Relaxed structures: HfRuCoAl

Films of HfRuCoAl with (110) faces were cut to different thicknesses. Each has the bulk's composition, and bare surfaces. The in-plane lattice was held at the bulk's, and all atoms relaxed.

The (110) surface of HfRuCoAl (F-43m), 4.3 Å film, relaxed in r2SCAN:
8
Lattice="6.1126 0 0 0 4.3223 0 0 0 15.1521" pbc="T T F"
Hf 3.087 2.161 6.413
Ru 1.36 0 6.584
Al 6.078 2.161 6.593
Co 4.757 0 6.698
Co 1.7 2.161 8.455
Al 3.022 0 8.559
Ru 4.417 2.161 8.569
Hf 0.03 0 8.74

The (110) surface of HfRuCoAl (F-43m), 4.3 Å film, relaxed in PBEsol:
8
Lattice="6.0876 0 0 0 4.3046 0 0 0 15.1521" pbc="T T F"
Hf 3.07 2.152 6.41
Ru 1.355 0 6.594
Al 6.054 2.152 6.578
Co 4.739 0 6.706
Co 1.695 2.152 8.446
Al 3.011 0 8.575
Ru 4.399 2.152 8.558
Hf 0.027 0 8.743

The (110) surface of HfRuCoAl (F-43m), 6.5 Å film, relaxed in r2SCAN:
12
Lattice="6.1126 0 0 0 4.3223 0 0 0 17.3042" pbc="T T F"
Hf 3.072 2.161 6.471
Al 6.098 2.161 6.476
Ru 1.469 0 6.56
Co 4.651 0 6.654
Hf 0.007 0 8.652
Al 3.033 0 8.652
Co 1.581 2.161 8.652
Ru 4.531 2.161 8.652
Ru 1.469 0 10.745
Co 4.651 0 10.651
Hf 3.072 2.161 10.834
Al 6.098 2.161 10.828

The (110) surface of HfRuCoAl (F-43m), 6.5 Å film, relaxed in PBEsol:
12
Lattice="6.0876 0 0 0 4.3046 0 0 0 17.3042" pbc="T T F"
Hf 3.055 2.152 6.478
Al 6.075 2.152 6.473
Ru 1.464 0 6.569
Co 4.63 0 6.665
Hf 0.009 0 8.652
Al 3.018 0 8.652
Co 1.583 2.152 8.652
Ru 4.51 2.152 8.652
Co 4.63 0 10.639
Ru 1.464 0 10.736
Hf 3.055 2.152 10.826
Al 6.075 2.152 10.831

The (110) surface of HfRuCoAl (F-43m), 8.6 Å film, relaxed in r2SCAN:
16
Lattice="6.1126 0 0 0 4.3223 0 0 0 19.4564" pbc="T T F"
Hf 3.074 2.161 6.44
Al 6.091 2.161 6.475
Ru 1.449 0 6.554
Co 4.67 0 6.652
Al 3.041 0 8.594
Co 1.558 2.161 8.602
Ru 4.561 2.161 8.621
Hf 0.005 0 8.675
Ru 1.505 0 10.835
Hf 3.062 2.161 10.781
Co 4.614 0 10.855
Al 6.098 2.161 10.863
Co 1.614 2.161 12.805
Ru 4.506 2.161 12.902
Hf 0.018 0 13.016
Al 3.035 0 12.981

The (110) surface of HfRuCoAl (F-43m), 8.6 Å film, relaxed in PBEsol:
16
Lattice="6.0876 0 0 0 4.3046 0 0 0 19.4564" pbc="T T F"
Hf 3.055 2.152 6.45
Al 6.067 2.152 6.475
Ru 1.441 0 6.572
Co 4.654 0 6.669
Al 3.028 0 8.604
Co 1.558 2.152 8.602
Ru 4.541 2.152 8.621
Hf 0.006 0 8.685
Ru 1.497 0 10.836
Hf 3.05 2.152 10.771
Co 4.602 0 10.854
Al 6.072 2.152 10.853
Co 1.61 2.152 12.787
Ru 4.485 2.152 12.885
Hf 0.011 0 13.007
Al 3.024 0 12.981
